Relaxed structures: LaTe

In LaTe, every Te atom was replaced by P or Se. Each began in the structure of LaTe, and the atoms and the lattice relaxed within its symmetry.

LaSe (Fm-3m), held on the lattice of LaTe, relaxed in PBE (GPAW):
{"group": "Fm-3m", "cell": {"a": 6.48}, "sites": [["La", "4a", 0, 0, 0], ["Se", "4b", 0, 0, 0.5]]}
